LiAuSb (P4222)

This crystal was modelled from LiAuSb (F-43m) by rearranging the Li and Au atoms into a pattern of space group P4222.

Method
We optimised the atoms and lattice with plane-wave r2SCAN in VASP, keeping the symmetry. For comparison we relaxed it with PBEsol (VASP), the machine-learned potential PET-OMAD-S and r2SCAN+D3(BJ) (VASP).

Computing times, on virtual CPUs of a shared Intel Xeon server
Method | k-points | One run
r2SCAN (VASP) | 5×5×5 | not given
r2SCAN (GPAW) | 5×5×5 | 8.6 min on 8 CPUs
PBEsol (VASP) | 5×5×5 | not given
r2SCAN+D3(BJ) (VASP) | 5×5×5 | not given
PET-OMAD-S | n/a | under 1 s on 1 CPU
One run is the wall time to compute the 12-atom cell from scratch, at fixed geometry with those k-points, plus any analysis of its bands, orbitals and charges, which differs between methods.

A machine-learned potential finds that this structure, once disturbed, distorts and gains at least 65 meV per atom. The density of states is a broadened average over interpolated bands, and can be 20% or more from the value at the Fermi level itself.

Properties
Property | r2SCAN | PBEsol | PET-OMAD-S | r2SCAN+D3(BJ)
Formation energy (eV/atom) | −0.268 | −0.211 | −0.195 | −0.244
Volume per atom (Å³) | 22.48 | 21.97 | 21.94 | 21.93
Density of states within 0.4 eV of E_F (states/eV per atom) | 0.39 | 0.40 | n/a | 0.38

It has no band gap in r2SCAN, and the states at the Fermi level are mainly Sb p and Au d.

Stability
At 0 K, PET-OMAD-S finds it unstable, with imaginary vibration at the zone centre (down to 39i cm⁻¹). In r2SCAN another ordering, of space group F-43m, lies 96 meV/atom lower.

Structure
The crystal is tetragonal (P4222). Its primitive cell in fractional coordinates:
a, b, c = 6.379, 6.379, 6.63 Å; α, β, γ = 90°, 90°, 90°
Li 0 0 0
Li 0 0.5 0.5
Li 0.5 0.5 0.5
Li 0 0.5 0
Au 0.5 0 0.5
Au 0.5 0.5 0
Au 0.5 0 0
Au 0 0 0.5
Sb 0.7446 0.2446 0.75
Sb 0.7446 0.7554 0.25
Sb 0.2554 0.2446 0.25
Sb 0.2554 0.7554 0.75